Relaxed structures: Ba2ZrTiO6

Biaxial strain was applied to Ba2ZrTiO6 in the (001) plane. Positive strain is tensile. Indices refer to the conventional cell of the ordered crystal (Amm2). On the cubic axes of the simpler crystal in which Ti and Zr aren't told apart, (001) is of the type {110}. The atoms and the rest of the lattice relaxed, so that the only stress is the imposed one.

Ba2ZrTiO6 (Amm2), -3% biaxial strain in the (001) plane, relaxed in PBEsol:
{"group": "Amm2", "cell": {"a": 7.821, "b": 5.657, "c": 6.003}, "sites": [["Ba", "4c", 0.2422, 0, 0.0074], ["O", "4c", 0.2381, 0, 0.4747], ["O", "4d", 0, 0.2417, 0.7335], ["O", "4e", 0.5, 0.2493, 0.7421], ["Ti", "2a", 0, 0, 0.5304], ["Zr", "2b", 0.5, 0, 0.4963]]}

Ba2ZrTiO6 (Amm2), -1.5% biaxial strain in the (001) plane, relaxed in PBEsol:
{"group": "Amm2", "cell": {"a": 7.942, "b": 5.745, "c": 5.933}, "sites": [["Ba", "4c", 0.2419, 0, 0.0059], ["O", "4c", 0.2384, 0, 0.4784], ["O", "4d", 0, 0.2409, 0.7325], ["O", "4e", 0.5, 0.2497, 0.7422], ["Ti", "2a", 0, 0, 0.5283], ["Zr", "2b", 0.5, 0, 0.4958]]}

Ba2ZrTiO6 (Amm2), +1.5% biaxial strain in the (001) plane, relaxed in PBEsol:
{"group": "Amm2", "cell": {"a": 8.183, "b": 5.92, "c": 5.812}, "sites": [["Ba", "4c", 0.2413, 0, 0.0041], ["O", "4c", 0.2387, 0, 0.4832], ["O", "4d", 0, 0.2383, 0.7305], ["O", "4e", 0.5, 0.2497, 0.2423], ["Ti", "2a", 0, 0, 0.5264], ["Zr", "2b", 0.5, 0, 0.4956]]}

Ba2ZrTiO6 (Amm2), +3% biaxial strain in the (001) plane, relaxed in PBEsol:
{"group": "Amm2", "cell": {"a": 8.304, "b": 6.007, "c": 5.76}, "sites": [["Ba", "4c", 0.2412, 0, 0.0034], ["O", "4c", 0.2389, 0, 0.4845], ["O", "4d", 0, 0.2363, 0.7297], ["O", "4e", 0.5, 0.2498, 0.2424], ["Ti", "2a", 0, 0, 0.5264], ["Zr", "2b", 0.5, 0, 0.4957]]}

Ba2ZrTiO6 (Amm2), +3% biaxial strain in the (001) plane, other dimensions held, relaxed in PBEsol:
{"group": "Amm2", "cell": {"a": 8.304, "b": 6.007, "c": 5.869}, "sites": [["Ba", "4c", 0.2415, 0, 0.0063], ["O", "4c", 0.239, 0, 0.4831], ["O", "4d", 0, 0.2353, 0.7277], ["O", "4e", 0.5, 0.2494, 0.2412], ["Ti", "2a", 0, 0, 0.5296], ["Zr", "2b", 0.5, 0, 0.4961]]}
